Mg2Sn4Se5Te (P3m1)

Mg2Sn4Se5Te was derived from Pb2Sn4Se5Te (P3m1; itself made from PbSn2Se3 by substitution) by replacing Pb by Mg.

r2SCAN: meta-GGA DFT (VASP), gave the structure
PBEsol: plane-wave DFT (VASP), relaxed for itself
PET-OMAD-S: machine-learned potential, relaxed for itself

Computing times, on virtual CPUs of a shared AMD EPYC server
Method | k-points | One run
r2SCAN (VASP) | 8×8×2 | not given
r2SCAN (GPAW) | 8×8×2 | 26 min on 8 CPUs
PBEsol (VASP) | 8×8×2 | not given
LAK (VASP) | 8×8×2 | not given
v2-sregTM (VASP) | 8×8×2 | not given
HSE06 (VASP) | 8×8×2 | not given
PET-OMAD-S | n/a | under 1 s on 1 CPU
One run is the wall time to compute the 12-atom cell from scratch, at fixed geometry with those k-points, plus any analysis of its bands, orbitals and charges, which differs between methods. HSE06 (VASP) takes its exact exchange from every second k-point along each axis.

Spin-orbit coupling is left out of the properties listed below, though the crystal holds Te.

Method | Band gap (eV) | Formation energy (eV/atom) | Volume per atom (Å³) | Bulk modulus (GPa)
r2SCAN | 0.07 | −0.659 | 26.18 | n/a
PBEsol | 0.00 | −0.627 | 25.40 | n/a
PET-OMAD-S | n/a | −0.639 | 25.28 | 51

At 0 K, PET-OMAD-S finds no imaginary vibration in a supercell of 48 atoms.

The crystal is trigonal (P3m1). Its primitive cell in extended XYZ format, in Å:
12
Lattice="4.1867 0 0 -2.0933 3.6258 0 0 0 20.693" pbc="T T T"
Se 2.093 1.209 1.575
Se 0 0 8.8
Se 0 2.417 5.21
Se 2.093 1.209 11.721
Se 0 2.417 15.34
Sn 2.093 1.209 7.059
Sn 0 0 3.522
Sn 2.093 1.209 17.172
Sn 0 0 13.652
Te 0 0 19.123
Mg 0 2.417 0.249
Mg 0 2.417 10.388